Relaxed structures: Ag2SnSTe2

Films of Ag2SnSTe2 with (100) faces were cut to different thicknesses. Each has the bulk's composition, and bare surfaces. Indices refer to the conventional cell of the ordered crystal (Cmc21). The in-plane lattice was held at the bulk's, and all atoms relaxed.

Ag2SnSTe2 (Cmc21), relaxed in r2SCAN+D3(BJ):
{"group": "Cmc2_1", "cell": {"a": 13.339, "b": 7.511, "c": 7.083}, "sites": [["Ag", "8b", 0.1453, 0.1747, 0.0008], ["S", "4a", 0, 0.3507, 0.864], ["Sn", "4a", 0, 0.3426, 0.5034], ["Te", "8b", 0.1691, 0.176, 0.3868]]}

The (100) surface of Ag2SnSTe2 (Cmc21), 6.6 Å film, relaxed in HSE06:
12
Lattice="7.6062 0 0 0 7.1011 0 0 0 17.5006" pbc="T T F"
Te 2.312 2.734 6.4
Te 5.294 6.284 6.4
Ag 2.811 0.137 7.18
Ag 4.795 3.687 7.18
S 6.477 2.475 8.75
Sn 1.188 3.449 8.75
S 1.129 6.026 8.75
Sn 6.418 6.999 8.75
Ag 2.811 0.137 10.32
Ag 4.795 3.687 10.32
Te 2.312 2.734 11.101
Te 5.294 6.284 11.101

The (100) surface of Ag2SnSTe2 (Cmc21), 6.6 Å film, relaxed in PBEsol:
12
Lattice="7.4509 0 0 0 7.0679 0 0 0 17.5006" pbc="T T F"
Te 2.326 2.685 6.397
Te 5.125 6.219 6.397
Ag 2.74 0.153 7.251
Ag 4.711 3.687 7.251
S 6.307 2.495 8.75
Sn 1.2 3.438 8.75
S 1.144 6.029 8.75
Sn 6.251 6.972 8.75
Ag 2.74 0.153 10.25
Ag 4.711 3.687 10.25
Te 2.326 2.685 11.104
Te 5.125 6.219 11.104

The (100) surface of Ag2SnSTe2 (Cmc21), 6.6 Å film, relaxed in r2SCAN:
12
Lattice="7.5666 0 0 0 7.1244 0 0 0 17.5006" pbc="T T F"
Te 2.309 2.722 6.396
Te 5.257 6.284 6.396
Ag 2.821 0.154 7.235
Ag 4.745 3.716 7.235
S 6.423 2.487 8.75
Sn 1.182 3.463 8.75
S 1.144 6.05 8.75
Sn 6.384 7.025 8.75
Ag 2.821 0.154 10.266
Ag 4.745 3.716 10.266
Te 2.309 2.722 11.104
Te 5.257 6.284 11.104

The (100) surface of Ag2SnSTe2 (Cmc21), 6.6 Å film, relaxed in r2SCAN+D3(BJ):
12
Lattice="7.5089 0 0 0 7.0819 0 0 0 17.5006" pbc="T T F"
Te 2.272 2.708 6.386
Te 5.237 6.249 6.386
Ag 2.806 0.151 7.23
Ag 4.703 3.692 7.23
S 6.361 2.475 8.75
Sn 1.175 3.44 8.75
S 1.148 6.016 8.75
Sn 6.334 6.981 8.75
Ag 2.806 0.151 10.271
Ag 4.703 3.692 10.271
Te 2.272 2.708 11.115
Te 5.237 6.249 11.115

The (100) surface of Ag2SnSTe2 (Cmc21), 13.2 Å film, relaxed in HSE06:
24
Lattice="7.6062 0 0 0 7.1011 0 0 0 24.1251" pbc="T T F"
Te 2.345 2.764 6.355
Te 5.261 6.315 6.355
Ag 2.84 0.208 7.253
Ag 4.766 3.759 7.253
S 6.493 2.518 8.715
Sn 1.186 3.508 8.668
S 1.113 6.069 8.715
Sn 6.42 7.059 8.668
Ag 5.121 3.499 10.69
Ag 2.485 7.05 10.69
Te 2.444 2.717 10.935
Te 5.162 6.268 10.935
Te 6.248 2.717 13.19
Te 1.359 6.268 13.19
Ag 1.318 3.499 13.435
Ag 6.289 7.05 13.435
S 2.69 2.518 15.41
S 4.916 6.069 15.41
Sn 4.989 3.508 15.457
Sn 2.617 7.059 15.457
Ag 6.643 0.208 16.872
Ag 0.963 3.759 16.872
Te 6.148 2.764 17.77
Te 1.458 6.315 17.77

The (100) surface of Ag2SnSTe2 (Cmc21), 13.2 Å film, relaxed in PBEsol:
24
Lattice="7.4509 0 0 0 7.0679 0 0 0 24.1251" pbc="T T F"
Te 2.369 2.713 6.475
Te 5.082 6.247 6.475
Ag 2.81 0.254 7.492
Ag 4.641 3.788 7.492
S 6.334 2.528 8.766
Sn 1.202 3.498 8.782
S 1.117 6.062 8.766
Sn 6.249 7.031 8.782
Ag 5.063 3.493 10.673
Ag 2.388 7.027 10.673
Te 2.472 2.658 11.049
Te 4.979 6.191 11.049
Te 6.197 2.658 13.076
Te 1.254 6.191 13.076
Ag 1.337 3.493 13.452
Ag 6.114 7.027 13.452
Sn 4.928 3.498 15.343
Sn 2.523 7.031 15.343
S 2.608 2.528 15.359
S 4.843 6.062 15.359
Ag 6.535 0.254 16.633
Ag 0.916 3.788 16.633
Te 6.094 2.713 17.65
Te 1.357 6.247 17.65

The (100) surface of Ag2SnSTe2 (Cmc21), 13.2 Å film, relaxed in r2SCAN:
24
Lattice="7.5666 0 0 0 7.1244 0 0 0 24.1251" pbc="T T F"
Te 2.356 2.745 6.395
Te 5.211 6.307 6.395
Ag 2.865 0.236 7.388
Ag 4.701 3.798 7.388
S 6.446 2.526 8.732
Sn 1.187 3.52 8.703
S 1.121 6.088 8.732
Sn 6.38 7.082 8.703
Ag 5.091 3.526 10.658
Ag 2.476 7.088 10.658
Te 2.444 2.712 10.981
Te 5.122 6.274 10.981
Te 6.228 2.712 13.144
Te 1.339 6.274 13.144
Ag 1.308 3.526 13.468
Ag 6.259 7.088 13.468
S 2.662 2.526 15.393
Sn 4.97 3.52 15.422
S 4.904 6.088 15.393
Sn 2.597 7.082 15.422
Ag 6.649 0.236 16.737
Ag 0.918 3.798 16.737
Te 6.139 2.745 17.73
Te 1.428 6.307 17.73

The (100) surface of Ag2SnSTe2 (Cmc21), 13.2 Å film, relaxed in r2SCAN+D3(BJ):
24
Lattice="7.5089 0 0 0 7.0819 0 0 0 24.1251" pbc="T T F"
Te 2.321 2.729 6.402
Te 5.188 6.27 6.402
Ag 2.857 0.239 7.417
Ag 4.652 3.78 7.417
Sn 1.179 3.496 8.719
Sn 6.329 7.037 8.719
S 6.388 2.51 8.75
S 1.121 6.051 8.75
Ag 5.05 3.505 10.662
Ag 2.459 7.046 10.662
Te 2.422 2.695 10.995
Te 5.087 6.236 10.995
Te 6.177 2.695 13.13
Te 1.332 6.236 13.13
Ag 1.296 3.505 13.463
Ag 6.213 7.046 13.463
S 2.634 2.51 15.375
Sn 4.934 3.496 15.406
S 4.875 6.051 15.375
Sn 2.575 7.037 15.406
Ag 6.611 0.239 16.708
Ag 0.898 3.78 16.708
Te 6.075 2.729 17.723
Te 1.434 6.27 17.723

The (100) surface of Ag2SnSTe2 (Cmc21), 19.9 Å film, relaxed in HSE06:
36
Lattice="7.6062 0 0 0 7.1011 0 0 0 30.7496" pbc="T T F"
Te 2.346 2.775 6.286
Te 5.26 6.326 6.286
Ag 2.838 0.218 7.185
Ag 4.768 3.769 7.185
S 6.495 2.528 8.647
Sn 1.188 3.518 8.601
S 1.111 6.079 8.647
Sn 6.418 7.068 8.601
Ag 5.115 3.514 10.612
Ag 2.491 7.064 10.612
Te 2.442 2.73 10.87
Te 5.164 6.281 10.87
Te 6.244 2.742 13.122
Te 1.362 6.293 13.122
Ag 1.318 3.523 13.378
Ag 6.289 7.074 13.378
S 2.683 2.552 15.375
Sn 4.98 3.548 15.375
S 4.923 6.103 15.375
Sn 2.626 7.098 15.375
Ag 1.318 3.523 17.372
Ag 6.289 7.074 17.372
Te 6.244 2.742 17.628
Te 1.362 6.293 17.628
Te 2.442 2.73 19.88
Te 5.164 6.281 19.88
Ag 5.115 3.514 20.137
Ag 2.491 7.064 20.137
S 6.495 2.528 22.102
Sn 1.188 3.518 22.149
S 1.111 6.079 22.102
Sn 6.418 7.068 22.149
Ag 2.838 0.218 23.565
Ag 4.768 3.769 23.565
Te 2.346 2.775 24.463
Te 5.26 6.326 24.463

The (100) surface of Ag2SnSTe2 (Cmc21), 19.9 Å film, relaxed in PBEsol:
36
Lattice="7.4509 0 0 0 7.0679 0 0 0 30.7496" pbc="T T F"
Te 2.374 2.71 6.465
Te 5.077 6.244 6.465
Ag 2.8 0.247 7.485
Ag 4.651 3.781 7.485
S 6.335 2.533 8.782
Sn 1.205 3.501 8.769
S 1.116 6.067 8.782
Sn 6.246 7.035 8.769
Ag 5.065 3.495 10.685
Ag 2.385 7.029 10.685
Te 2.473 2.662 11.036
Te 4.977 6.196 11.036
Te 6.175 2.71 13.124
Te 1.276 6.244 13.124
Ag 1.331 3.531 13.407
Ag 6.12 7.065 13.407
Sn 2.559 0.041 15.375
S 2.564 2.612 15.375
Sn 4.892 3.575 15.375
S 4.887 6.146 15.375
Ag 1.331 3.531 17.343
Ag 6.12 7.065 17.343
Te 6.175 2.71 17.626
Te 1.276 6.244 17.626
Te 2.473 2.662 19.713
Te 4.977 6.196 19.713
Ag 5.065 3.495 20.064
Ag 2.385 7.029 20.064
S 6.335 2.533 21.968
Sn 1.205 3.501 21.98
S 1.116 6.067 21.968
Sn 6.246 7.035 21.98
Ag 2.8 0.247 23.265
Ag 4.651 3.781 23.265
Te 2.374 2.71 24.284
Te 5.077 6.244 24.284

The (100) surface of Ag2SnSTe2 (Cmc21), 19.9 Å film, relaxed in r2SCAN:
36
Lattice="7.5666 0 0 0 7.1244 0 0 0 30.7496" pbc="T T F"
Te 2.358 2.75 6.342
Te 5.209 6.312 6.342
Ag 2.862 0.24 7.337
Ag 4.705 3.802 7.337
S 6.448 2.533 8.687
Sn 1.19 3.526 8.651
S 1.119 6.095 8.687
Sn 6.377 7.089 8.651
Ag 5.094 3.532 10.608
Ag 2.473 7.094 10.608
Te 2.448 2.719 10.927
Te 5.118 6.281 10.927
Te 6.221 2.745 13.115
Te 1.346 6.307 13.115
Ag 1.312 3.55 13.4
Ag 6.255 7.113 13.4
Sn 2.61 0.017 15.375
S 2.644 2.586 15.375
Sn 4.956 3.58 15.375
S 4.923 6.148 15.375
Ag 1.312 3.55 17.349
Ag 6.255 7.113 17.349
Te 6.221 2.745 17.634
Te 1.346 6.307 17.634
Te 2.448 2.719 19.822
Te 5.118 6.281 19.822
Ag 5.094 3.532 20.141
Ag 2.473 7.094 20.141
S 6.448 2.533 22.063
Sn 1.19 3.526 22.099
S 1.119 6.095 22.063
Sn 6.377 7.089 22.099
Ag 2.862 0.24 23.412
Ag 4.705 3.802 23.412
Te 2.358 2.75 24.407
Te 5.209 6.312 24.407

The (100) surface of Ag2SnSTe2 (Cmc21), 19.9 Å film, relaxed in r2SCAN+D3(BJ):
36
Lattice="7.5089 0 0 0 7.0819 0 0 0 30.7496" pbc="T T F"
Te 2.323 2.735 6.373
Te 5.186 6.275 6.373
Ag 2.853 0.243 7.39
Ag 4.655 3.784 7.39
S 6.391 2.516 8.727
Sn 1.183 3.502 8.69
S 1.118 6.057 8.727
Sn 6.326 7.043 8.69
Ag 5.053 3.512 10.634
Ag 2.456 7.053 10.634
Te 2.426 2.702 10.966
Te 5.083 6.243 10.966
Te 6.174 2.727 13.119
Te 1.334 6.268 13.119
Ag 1.302 3.532 13.426
Ag 6.207 7.073 13.426
Sn 2.585 0.014 15.375
S 2.62 2.567 15.375
Sn 4.923 3.555 15.375
S 4.889 6.108 15.375
Ag 1.302 3.532 17.324
Ag 6.207 7.073 17.324
Te 6.174 2.727 17.63
Te 1.334 6.268 17.63
Te 2.426 2.702 19.783
Te 5.083 6.243 19.783
Ag 5.053 3.512 20.116
Ag 2.456 7.053 20.116
S 6.391 2.516 22.022
S 1.118 6.057 22.022
Sn 1.183 3.502 22.059
Sn 6.326 7.043 22.059
Ag 2.853 0.243 23.359
Ag 4.655 3.784 23.359
Te 2.323 2.735 24.376
Te 5.186 6.275 24.376
